Relaxed structures: VMnFeCo

Films of VMnFeCo with (110) faces were cut to different thicknesses. Each has the bulk's composition, and bare surfaces. The in-plane lattice was held at the bulk's, and all atoms relaxed.

The (110) surface of VMnFeCo (F-43m), 4.0 Å film, spin-polarized, relaxed in r2SCAN (doubtful):
8
Lattice="5.8224 0 0 0 4.1171 0 0 0 14.9981" pbc="T T F"
Mn 4.485 0 6.392
V 2.818 2.059 6.352
Co 0.078 2.059 6.623
Fe 1.353 0 6.685
Fe 4.264 2.059 8.313
Co 2.99 0 8.375
V 5.729 0 8.646
Mn 1.574 2.059 8.606

The (110) surface of VMnFeCo (F-43m), 4.0 Å film, spin-polarized, relaxed in PBEsol (doubtful):
8
Lattice="5.6513 0 0 0 3.9961 0 0 0 14.9981" pbc="T T F"
Mn 4.307 0 6.482
V 2.767 1.998 6.515
Fe 1.368 0 6.625
Co 0.035 1.998 6.598
Co 2.86 0 8.4
Fe 4.194 1.998 8.373
V 5.592 0 8.483
Mn 1.482 1.998 8.516

The (110) surface of VMnFeCo (F-43m), 6.0 Å film, spin-polarized, relaxed in r2SCAN (doubtful):
12
Lattice="5.8224 0 0 0 4.1171 0 0 0 16.9961" pbc="T T F"
Mn 4.42 0 6.384
V 2.863 2.059 6.384
Co 0.027 2.059 6.539
Fe 1.388 0 6.552
Co 2.944 0 8.498
V 5.805 0 8.498
Mn 1.518 2.059 8.498
Fe 4.361 2.059 8.498
Fe 1.388 0 10.444
Co 0.027 2.059 10.457
Mn 4.42 0 10.612
V 2.863 2.059 10.612

The (110) surface of VMnFeCo (F-43m), 6.0 Å film, spin-polarized, relaxed in PBEsol (doubtful):
12
Lattice="5.6513 0 0 0 3.9961 0 0 0 16.9961" pbc="T T F"
Mn 4.275 0 6.479
V 2.783 1.998 6.526
Fe 1.383 0 6.595
Co 0.009 1.998 6.561
Co 2.859 0 8.498
V 5.642 0 8.498
Mn 1.453 1.998 8.498
Fe 4.227 1.998 8.498
Fe 1.383 0 10.401
Co 0.009 1.998 10.435
Mn 4.275 0 10.517
V 2.783 1.998 10.47

The (110) surface of VMnFeCo (F-43m), 8.0 Å film, spin-polarized, relaxed in r2SCAN (doubtful):
16
Lattice="5.8224 0 0 0 4.1171 0 0 0 18.9942" pbc="T T F"
V 2.862 2.059 6.341
Mn 4.419 0 6.383
Fe 1.404 0 6.539
Co 0.029 2.059 6.475
Fe 4.362 2.059 8.427
Co 2.924 0 8.456
V 5.816 0 8.504
Mn 1.474 2.059 8.459
Mn 4.385 0 10.535
Co 0.013 2.059 10.538
V 2.905 2.059 10.49
Fe 1.451 0 10.568
Co 2.94 0 12.52
Fe 4.315 2.059 12.455
Mn 1.508 2.059 12.611
V 5.773 0 12.653

The (110) surface of VMnFeCo (F-43m), 8.0 Å film, spin-polarized, relaxed in PBEsol (doubtful):
16
Lattice="5.6513 0 0 0 3.9961 0 0 0 18.9942" pbc="T T F"
Mn 4.274 0 6.494
V 2.789 1.998 6.519
Fe 1.372 0 6.588
Co 0.016 1.998 6.562
Co 2.84 0 8.492
V 5.65 0 8.524
Mn 1.43 1.998 8.483
Fe 4.236 1.998 8.473
Fe 1.41 0 10.521
Mn 4.256 0 10.511
Co 0.014 1.998 10.503
V 2.825 1.998 10.47
Co 2.841 0 12.432
Fe 4.197 1.998 12.406
V 5.614 0 12.476
Mn 1.448 1.998 12.5
